Cubic Li2AgSbBr6 from first principles

Li2AgSbBr6 was modelled from K2AgSbCl6 (Fm-3m) by replacing Cl by Br, then replacing K by Li.

How was it computed?
The geometry is from r2SCAN (VASP, 520 eV cutoff) under symmetry constraints. Single-point runs followed with the hybrid HSE06@PBE (GPAW). Values from PBEsol (GPAW) follow a separate relaxation.

Computing times, on virtual CPUs of a shared AMD EPYC server
Method | k-points | One run
r2SCAN (VASP) | 4×4×4 | not given
r2SCAN (GPAW) | 4×4×4 | 7.4 min on 2 CPUs
PBEsol (GPAW) | 4×4×4 | 2 min on 2 CPUs
LAK (VASP) | 4×4×4 | not given
HSE06@PBE (GPAW) | 2×2×2 | 91 s on 2 CPUs
One run is the wall time to compute the 10-atom cell from scratch, at fixed geometry with those k-points, plus any analysis of its bands, orbitals and charges, which differs between methods.

A machine-learned potential finds that this structure, once disturbed, distorts and gains at least 231 meV per atom. The formation energy's elemental references include the Br2 molecule.

Where are the atoms?
data_Li2AgSbBr6
_symmetry_space_group_name_H-M 'Fm-3m'
_symmetry_Int_Tables_number 225
_cell_length_a 11.068
_cell_length_b 11.068
_cell_length_c 11.068
_cell_angle_alpha 90
_cell_angle_beta 90
_cell_angle_gamma 90
loop_
_atom_site_label
_atom_site_fract_x
_atom_site_fract_y
_atom_site_fract_z
Br1 0 0 0.2507
Li1 0.25 0.25 0.25
Ag1 0 0 0.5
Sb1 0 0 0

What is known of its stability?
At 0 K, local-orbital PBEsol in the program SIESTA finds it unstable, with imaginary vibration at the zone centre (down to 169i cm⁻¹).

What does the calculation predict?
Property | Method and value
Band gap (eV) | r2SCAN gives 1.01, HSE06@PBE gives 1.51, PBEsol gives 0.54
Formation energy (eV/atom) | r2SCAN gives −0.889, PBEsol gives −0.793
Volume per atom (Å³) | r2SCAN gives 33.90, PBEsol gives 32.66
Harmonic-mean electron mass (m_e) | r2SCAN gives 0.277, PBEsol gives 0.262

In r2SCAN the gap is indirect; the valence edge is mainly Br p and Ag d; the conduction edge is mainly Sb p and Ag s.